Relaxed structures: SnGe

Films of SnGe with (11-20) faces were cut to different thicknesses. Hydrogen caps every broken bond. The in-plane lattice was held at the bulk's, and all atoms relaxed.

The (11-20) surface of SnGe (R-3m), 4.3 Å film, hydrogen-capped, relaxed in PBEsol (GPAW):
16
Lattice="7.5802 -0.0005 0 -2.4473 7.048 0 0 0 17.8979" pbc="T T F"
H -0.62 2.139 6.44
H 5.753 4.908 6.44
H 3.336 1.917 6.718
H 1.797 5.131 6.718
Sn 0.104 1.389 7.818
Sn 5.029 5.659 7.818
Ge 2.569 2.289 8.032
Ge 2.564 4.758 8.032
Ge 3.788 1.234 9.866
Ge 1.345 5.813 9.866
Sn 6.253 2.135 10.08
Sn -1.12 4.913 10.08
H 3.021 1.607 11.179
H 2.112 5.441 11.179
H 6.976 1.384 11.458
H -1.843 5.663 11.458

The (11-20) surface of SnGe (R-3m), 6.5 Å film, hydrogen-capped, relaxed in PBEsol (GPAW):
20
Lattice="7.5802 -0.0005 0 -2.4473 7.048 0 0 0 20.0519" pbc="T T F"
H -0.534 2.184 6.369
H 5.667 4.864 6.369
H 3.406 1.94 6.809
H 1.727 5.108 6.809
Sn 0.126 1.385 7.754
Sn 5.007 5.662 7.754
Ge 2.59 2.277 8.107
Ge 2.543 4.77 8.107
Ge 3.771 1.268 10.026
Sn 6.28 2.135 10.026
Sn -1.147 4.912 10.026
Ge 1.362 5.78 10.026
Ge 2.59 2.277 11.945
Ge 2.543 4.77 11.945
Sn 0.126 1.385 12.297
Sn 5.007 5.662 12.297
H 3.406 1.94 13.243
H 1.727 5.108 13.243
H -0.534 2.184 13.683
H 5.667 4.864 13.683

The (11-20) surface of SnGe (R-3m), 8.6 Å film, hydrogen-capped, relaxed in PBEsol (GPAW):
24
Lattice="7.5802 -0.0005 0 -2.4473 7.048 0 0 0 22.206" pbc="T T F"
H -0.484 2.196 6.305
H 5.617 4.851 6.305
H 3.439 1.94 6.891
H 1.694 5.107 6.891
Sn 0.123 1.385 7.709
Sn 5.01 5.662 7.709
Ge 2.576 2.275 8.162
Ge 2.557 4.772 8.162
Sn 6.259 2.142 9.968
Sn -1.127 4.906 9.968
Ge 3.748 1.278 10.101
Ge 1.385 5.769 10.101
Ge 2.609 2.245 12.105
Ge 2.524 4.802 12.105
Sn 0.097 1.382 12.238
Sn 5.036 5.666 12.238
Ge 3.781 1.248 14.044
Ge 1.352 5.799 14.044
Sn 6.234 2.138 14.497
Sn -1.101 4.909 14.497
H 2.917 1.583 15.315
H 2.216 5.464 15.315
H 6.84 1.327 15.901
H -1.707 5.72 15.901
